Relaxed structures: SiO2

In SiO2, every Si atom was replaced by C or Ge. Each began in the structure of SiO2, and the atoms and the lattice relaxed within its symmetry.

GeO2 (P43212), relaxed in PBEsol (VASP):
{"group": "P4_32_12", "cell": {"a": 4.981, "c": 7.185}, "sites": [["Ge", "4a", 0.1756, 0.1756, 0], ["O", "8b", 0.1679, 0.7741, 0.5424]]}
